Relaxed structures: TiAl

In TiAl, one Ti atom in 16 was replaced by Zr, Hf or Ta. All runs used one cell of 32 atoms, in which the atoms and the lattice relaxed.

TiAl (P4/mmm), relaxed in SOGGA (VASP):
{"group": "P4/mmm", "cell": {"a": 2.794, "c": 4.022}, "sites": [["Al", "1d", 0.5, 0.5, 0.5], ["Ti", "1a", 0, 0, 0]]}

Zr substituting for Ti in TiAl (P4/mmm), 1 in 16, relaxed in r2SCAN (our DFT code):
{"group": "I4/mmm", "cell": {"a": 11.311, "c": 8.133}, "sites": [["Al", "16k", 0.1248, 0.3752, 0.25], ["Al", "16m", 0.1272, 0.1272, 0.2535], ["Ti", "2b", 0, 0, 0.5], ["Ti", "4c", 0, 0.5, 0], ["Ti", "8h", 0.2491, 0.2491, 0], ["Ti", "8i", 0, 0.254, 0], ["Ti", "8j", 0, 0.2516, 0.5], ["Zr", "2a", 0, 0, 0]]}

Zr substituting for Ti in TiAl (P4/mmm), 1 in 16, relaxed in PBEsol (our DFT code):
{"group": "I4/mmm", "cell": {"a": 11.24, "c": 8.088}, "sites": [["Al", "16k", 0.1248, 0.3752, 0.25], ["Al", "16m", 0.1271, 0.1271, 0.2535], ["Ti", "2b", 0, 0, 0.5], ["Ti", "4c", 0, 0.5, 0], ["Ti", "8h", 0.249, 0.249, 0], ["Ti", "8i", 0, 0.2539, 0], ["Ti", "8j", 0, 0.2517, 0.5], ["Zr", "2a", 0, 0, 0]]}

Zr substituting for Ti in TiAl (P4/mmm), 1 in 16, relaxed in SOGGA (VASP):
{"group": "I4/mmm", "cell": {"a": 11.225, "c": 8.072}, "sites": [["Al", "16k", 0.1248, 0.3752, 0.25], ["Al", "16m", 0.127, 0.127, 0.2535], ["Ti", "2b", 0, 0, 0.5], ["Ti", "4c", 0, 0.5, 0], ["Ti", "8h", 0.249, 0.249, 0], ["Ti", "8i", 0, 0.2538, 0], ["Ti", "8j", 0, 0.2517, 0.5], ["Zr", "2a", 0, 0, 0]]}

Zr substituting for Ti in TiAl (P4/mmm), 1 in 16, relaxed in HSE06 (our DFT code):
{"group": "I4/mmm", "cell": {"a": 11.292, "c": 8.155}, "sites": [["Al", "16k", 0.1249, 0.3751, 0.25], ["Al", "16m", 0.127, 0.127, 0.2531], ["Ti", "2b", 0, 0, 0.5], ["Ti", "4c", 0, 0.5, 0], ["Ti", "8h", 0.2493, 0.2493, 0], ["Ti", "8i", 0, 0.2546, 0], ["Ti", "8j", 0, 0.2516, 0.5], ["Zr", "2a", 0, 0, 0]]}

Hf substituting for Ti in TiAl (P4/mmm), 1 in 16, relaxed in r2SCAN (our DFT code):
{"group": "I4/mmm", "cell": {"a": 11.305, "c": 8.124}, "sites": [["Al", "16k", 0.1249, 0.3751, 0.25], ["Al", "16m", 0.1267, 0.1267, 0.2526], ["Hf", "2a", 0, 0, 0], ["Ti", "2b", 0, 0, 0.5], ["Ti", "4c", 0, 0.5, 0], ["Ti", "8h", 0.2494, 0.2494, 0], ["Ti", "8i", 0, 0.2531, 0], ["Ti", "8j", 0, 0.2512, 0.5]]}

Hf substituting for Ti in TiAl (P4/mmm), 1 in 16, relaxed in PBEsol (our DFT code):
{"group": "I4/mmm", "cell": {"a": 11.236, "c": 8.078}, "sites": [["Al", "16k", 0.1249, 0.3751, 0.25], ["Al", "16m", 0.1267, 0.1267, 0.2528], ["Hf", "2a", 0, 0, 0], ["Ti", "2b", 0, 0, 0.5], ["Ti", "4c", 0, 0.5, 0], ["Ti", "8h", 0.2493, 0.2493, 0], ["Ti", "8i", 0, 0.253, 0], ["Ti", "8j", 0, 0.2513, 0.5]]}

Hf substituting for Ti in TiAl (P4/mmm), 1 in 16, relaxed in SOGGA (VASP):
{"group": "I4/mmm", "cell": {"a": 11.222, "c": 8.063}, "sites": [["Al", "16k", 0.1249, 0.3751, 0.25], ["Al", "16m", 0.1267, 0.1267, 0.2529], ["Hf", "2a", 0, 0, 0], ["Ti", "2b", 0, 0, 0.5], ["Ti", "4c", 0, 0.5, 0], ["Ti", "8h", 0.2493, 0.2493, 0], ["Ti", "8i", 0, 0.2529, 0], ["Ti", "8j", 0, 0.2513, 0.5]]}

Hf substituting for Ti in TiAl (P4/mmm), 1 in 16, relaxed in HSE06 (our DFT code):
{"group": "I4/mmm", "cell": {"a": 11.285, "c": 8.154}, "sites": [["Al", "16k", 0.125, 0.375, 0.25], ["Al", "16m", 0.1267, 0.1267, 0.2527], ["Hf", "2a", 0, 0, 0], ["Ti", "2b", 0, 0, 0.5], ["Ti", "4c", 0, 0.5, 0], ["Ti", "8h", 0.2496, 0.2496, 0], ["Ti", "8i", 0, 0.2537, 0], ["Ti", "8j", 0, 0.2512, 0.5]]}

Ta substituting for Ti in TiAl (P4/mmm), 1 in 16, relaxed in r2SCAN (our DFT code):
{"group": "I4/mmm", "cell": {"a": 11.255, "c": 8.121}, "sites": [["Al", "16k", 0.1249, 0.3751, 0.25], ["Al", "16m", 0.1251, 0.1251, 0.2507], ["Ta", "2a", 0, 0, 0], ["Ti", "2b", 0, 0, 0.5], ["Ti", "4c", 0, 0.5, 0], ["Ti", "8h", 0.25, 0.25, 0], ["Ti", "8i", 0, 0.2496, 0], ["Ti", "8j", 0, 0.2503, 0.5]]}

Ta substituting for Ti in TiAl (P4/mmm), 1 in 16, relaxed in PBEsol (our DFT code):
{"group": "I4/mmm", "cell": {"a": 11.189, "c": 8.077}, "sites": [["Al", "16k", 0.1249, 0.3751, 0.25], ["Al", "16m", 0.1252, 0.1252, 0.2508], ["Ta", "2a", 0, 0, 0], ["Ti", "2b", 0, 0, 0.5], ["Ti", "4c", 0, 0.5, 0], ["Ti", "8h", 0.25, 0.25, 0], ["Ti", "8i", 0, 0.2496, 0], ["Ti", "8j", 0, 0.2502, 0.5]]}

Ta substituting for Ti in TiAl (P4/mmm), 1 in 16, relaxed in SOGGA (VASP):
{"group": "I4/mmm", "cell": {"a": 11.175, "c": 8.061}, "sites": [["Al", "16k", 0.1249, 0.3751, 0.25], ["Al", "16m", 0.1253, 0.1253, 0.2508], ["Ta", "2a", 0, 0, 0], ["Ti", "2b", 0, 0, 0.5], ["Ti", "4c", 0, 0.5, 0], ["Ti", "8h", 0.25, 0.25, 0], ["Ti", "8i", 0, 0.2496, 0], ["Ti", "8j", 0, 0.2502, 0.5]]}

Ta substituting for Ti in TiAl (P4/mmm), 1 in 16, relaxed in HSE06 (our DFT code):
{"group": "I4/mmm", "cell": {"a": 11.239, "c": 8.135}, "sites": [["Al", "16k", 0.1249, 0.3751, 0.25], ["Al", "16m", 0.125, 0.125, 0.2508], ["Ta", "2a", 0, 0, 0], ["Ti", "2b", 0, 0, 0.5], ["Ti", "4c", 0, 0.5, 0], ["Ti", "8h", 0.2499, 0.2499, 0.5], ["Ti", "8i", 0, 0.2501, 0], ["Ti", "8j", 0, 0.2504, 0.5]]}
